Monoclinic Fe2PdPtTe8 from first principles

Fe2PdPtTe8 was built from FePdTe4 (P2/m) by replacing 50% of the Pd by Pt in an ordered pattern.

How was it computed?
Structure relaxed by PBEsol in the program VASP. Also run on that structure: r2SCAN (GPAW). Relaxed separately: the machine-learned potential SevenNet-0.

Computing times, on virtual CPUs of a shared Intel Xeon server
Method | k-points | One run
PBEsol (VASP) | 5×5×5 | not given
r2SCAN (GPAW) | 5×5×5 | 25 min on 8 CPUs
TM (VASP) | 5×5×5 | not given
SevenNet-0 | n/a | under 1 s on 1 CPU
PBEsol+DMFT (w2dynamics) | 6×6×6 | not given
One run is the wall time to compute the 12-atom cell from scratch, at fixed geometry with those k-points, plus any analysis of its bands, orbitals and charges, which differs between methods. DMFT's k-points and times are for primitive cells, which can have fewer atoms, and one run covers its bands and all the iterations of its loop.

Bulk Fe2PdPtTe8 was computed with parallel spins. At its relaxed geometry under PBEsol, one antiparallel start ends within 15 meV per magnetic atom, so the true order is left open.

Where are the atoms?
The crystal is monoclinic (C2/m). Its primitive cell in fractional coordinates:
a, b, c = 6.556, 6.556, 7.786 Å; α, β, γ = 106.06°, 107.56°, 108.25°
Fe 0 0 0
Fe 0.5 0.5 0
Pt 0 0 0.5
Pd 0.5 0.5 0.5
Te 0.7133 0.9692 0.6826
Te 0.2134 0.4693 0.6826
Te 0.2867 0.0308 0.3174
Te 0.7866 0.5307 0.3174
Te 0.6992 0.9487 0.1479
Te 0.197 0.4491 0.1461
Te 0.803 0.5509 0.8539
Te 0.3008 0.0513 0.8521

What does the calculation predict?
Method | Formation energy (eV/atom) | Spin moment per atom (μB) | Volume per atom (Å³) | Bulk modulus (GPa)
PBEsol | −0.251 | 0.12 | 23.03 | n/a
SevenNet-0 | −0.295 | n/a | 24.45 | 44
r2SCAN | n/a | 0.19 | n/a | n/a

It has no band gap in PBEsol, and the states at the Fermi level are mainly Fe d and Te p. In Quantum ESPRESSO, PBEsol gives a formation energy of −0.193 eV/atom. Dynamical mean-field theory (PBEsol+DMFT in w2dynamics; U = 6.6 eV and J = 0.82 eV on Fe d; U = 5.1 eV and J = 0.7 eV on Pd d; a static U of 2 eV on Te p) describes the paramagnet at 600 K. Such results depend on U and J, and some true Mott insulators stay metals. The paramagnet is a Fermi liquid. It has a mass enhancement of 1.6 and unscreened d moments of up to 0.8 μB.

What is known of its stability?
At 0 K, SevenNet-0 finds no imaginary vibration in a supercell of 48 atoms.